Crystal record: Pt3SeS3Te2 (P3m1)

The starting structure is that of PtS2 (P-3m1), with 1/3 of the S replaced by Te and 1/6 of the S replaced by Se in one ordered arrangement.

The geometry is from r2SCAN+D3(BJ) (our DFT code, 500 eV cutoff) under symmetry constraints. Values from the hybrid HSE06+D3(BJ) (our DFT code) and rVV10 (our DFT code) follow a separate relaxation.

Computing times, on virtual CPUs of a shared AMD EPYC server
Method | k-points | One run
r2SCAN+D3(BJ) (our DFT code) | 10×10×2 | 72 s on 1 CPU
rVV10 (our DFT code) | 10×10×2 | 48 s on 1 CPU
mBEEF (VASP) | 10×10×2 | not given
r2SCAN (VASP) | 10×10×2 | not given
HISS (our DFT code) | 10×10×2 | 89 s on 6 CPUs
HSE06+D3(BJ) (our DFT code) | 10×10×2 | 83 s on 6 CPUs
One run is the wall time to compute the 9-atom cell from scratch, at fixed geometry with those k-points, plus any analysis of its bands, orbitals and charges, which differs between methods.

The formation energy's elemental references include the S8 molecule. HSE06+D3(BJ) (our DFT code): In tests on layered crystals, this functional made a layer's own lattice about 1% too small, and put the layers about 3% too close. HSE06+D3(BJ) tends to make a metal's bands too wide and its moments too large, so a GGA is often nearer to measurement. The density of states is a broadened average over interpolated bands, and can be 20% or more from the value at the Fermi level itself.

The crystal is trigonal, P3m1 (No. 156), with a = 3.758 Å, c = 15.078 Å. Its sites are S 1c (2/3, 1/3, 0.0809), 1a (0, 0, 0.5825), 1a (0, 0, 0.9314); Se 1a (0, 0, 0.2357); Te 1c (2/3, 1/3, 0.4201), 1c (2/3, 1/3, 0.7583); Pt 1b (1/3, 2/3, 0.0057), 1b (1/3, 2/3, 0.3237), 1b (1/3, 2/3, 0.6617).

Formation energy (eV/atom): r2SCAN+D3(BJ) gives −0.414, HSE06+D3(BJ) gives −0.456, rVV10 gives −0.357
Volume per atom (Å³): r2SCAN+D3(BJ) gives 20.49, HSE06+D3(BJ) gives 18.85, rVV10 gives 21.59
Bulk modulus (GPa): rVV10 gives 58
Density of states at E_F (states/eV per atom): r2SCAN+D3(BJ) gives 0.32, HSE06+D3(BJ) gives 0.26, rVV10 gives 0.40
Shear modulus (GPa): rVV10 gives 32
Highest phonon at Γ (cm⁻¹): r2SCAN+D3(BJ) gives 312, rVV10 gives 284

It has no band gap in r2SCAN+D3(BJ), and the states at the Fermi level are mainly Pt d and S p. It has none in HISS or HSE06+D3(BJ) either.

At 0 K, r2SCAN+D3(BJ) finds no imaginary vibration at the zone centre.